Relaxed structures: WMo2

Biaxial strain was applied to WMo2 in the (0001) plane. Positive strain is tensile. Indices refer to the conventional cell of the ordered crystal (P-3m1). On the cubic axes of the simpler crystal in which Mo and W aren't told apart, (0001) is of the type {111}. The atoms and the rest of the lattice relaxed, so that the only stress is the imposed one.

WMo2 (P-3m1), relaxed in r2SCAN+rVV10 (VASP):
{"group": "P-3m1", "cell": {"a": 4.457, "c": 2.727}, "sites": [["Mo", "2d", "1/3", "2/3", 0.3349], ["W", "1a", 0, 0, 0]]}

WMo2 (P-3m1), relaxed in AM05 (SIESTA):
{"group": "P-3m1", "cell": {"a": 4.44, "c": 2.719}, "sites": [["Mo", "2d", "1/3", "2/3", 0.3352], ["W", "1a", 0, 0, 0]]}

WMo2 (P-3m1), +1.2% biaxial strain in the (0001) plane, relaxed in r2SCAN (VASP):
{"group": "P-3m1", "cell": {"a": 4.525, "c": 2.71}, "sites": [["Mo", "2d", "1/3", "2/3", 0.3356], ["W", "1a", 0, 0, 0]]}

WMo2 (P-3m1), +1.2% biaxial strain in the (0001) plane, relaxed in PBEsol (VASP):
{"group": "P-3m1", "cell": {"a": 4.493, "c": 2.692}, "sites": [["Mo", "2d", "1/3", "2/3", 0.3354], ["W", "1a", 0, 0, 0]]}

WMo2 (P-3m1), +1.2% biaxial strain in the (0001) plane, relaxed in r2SCAN+rVV10 (VASP):
{"group": "P-3m1", "cell": {"a": 4.511, "c": 2.699}, "sites": [["Mo", "2d", "1/3", "2/3", 0.3351], ["W", "1a", 0, 0, 0]]}

WMo2 (P-3m1), +2.4% biaxial strain in the (0001) plane, relaxed in r2SCAN (VASP):
{"group": "P-3m1", "cell": {"a": 4.579, "c": 2.684}, "sites": [["Mo", "2d", "1/3", "2/3", 0.3359], ["W", "1a", 0, 0, 0]]}

WMo2 (P-3m1), +2.4% biaxial strain in the (0001) plane, relaxed in PBEsol (VASP):
{"group": "P-3m1", "cell": {"a": 4.547, "c": 2.664}, "sites": [["Mo", "2d", "1/3", "2/3", 0.3356], ["W", "1a", 0, 0, 0]]}

WMo2 (P-3m1), +2.4% biaxial strain in the (0001) plane, relaxed in r2SCAN+rVV10 (VASP):
{"group": "P-3m1", "cell": {"a": 4.564, "c": 2.672}, "sites": [["Mo", "2d", "1/3", "2/3", 0.3353], ["W", "1a", 0, 0, 0]]}

WMo2 (P-3m1), +3.6% biaxial strain in the (0001) plane, relaxed in r2SCAN (VASP):
{"group": "P-3m1", "cell": {"a": 4.632, "c": 2.659}, "sites": [["Mo", "2d", "1/3", "2/3", 0.3361], ["W", "1a", 0, 0, 0]]}

WMo2 (P-3m1), +3.6% biaxial strain in the (0001) plane, relaxed in PBEsol (VASP):
{"group": "P-3m1", "cell": {"a": 4.6, "c": 2.64}, "sites": [["Mo", "2d", "1/3", "2/3", 0.3357], ["W", "1a", 0, 0, 0]]}

WMo2 (P-3m1), +3.6% biaxial strain in the (0001) plane, relaxed in r2SCAN+rVV10 (VASP):
{"group": "P-3m1", "cell": {"a": 4.618, "c": 2.647}, "sites": [["Mo", "2d", "1/3", "2/3", 0.3355], ["W", "1a", 0, 0, 0]]}

WMo2 (P-3m1), +3.6% biaxial strain in the (0001) plane, relaxed in AM05 (SIESTA):
{"group": "P-3m1", "cell": {"a": 4.6, "c": 2.639}, "sites": [["Mo", "2d", "1/3", "2/3", 0.3357], ["W", "1a", 0, 0, 0]]}

WMo2 (P-3m1), +3.6% biaxial strain in the (0001) plane, other dimensions held, relaxed in r2SCAN (VASP):
{"group": "P-3m1", "cell": {"a": 4.632, "c": 2.737}, "sites": [["Mo", "2d", "1/3", "2/3", 0.3352], ["W", "1a", 0, 0, 0]]}

WMo2 (P-3m1), +3.6% biaxial strain in the (0001) plane, other dimensions held, relaxed in PBEsol (VASP):
{"group": "P-3m1", "cell": {"a": 4.6, "c": 2.721}, "sites": [["Mo", "2d", "1/3", "2/3", 0.335], ["W", "1a", 0, 0, 0]]}

WMo2 (P-3m1), +3.6% biaxial strain in the (0001) plane, other dimensions held, relaxed in r2SCAN+rVV10 (VASP):
{"group": "P-3m1", "cell": {"a": 4.618, "c": 2.727}, "sites": [["Mo", "2d", "1/3", "2/3", 0.3346], ["W", "1a", 0, 0, 0]]}
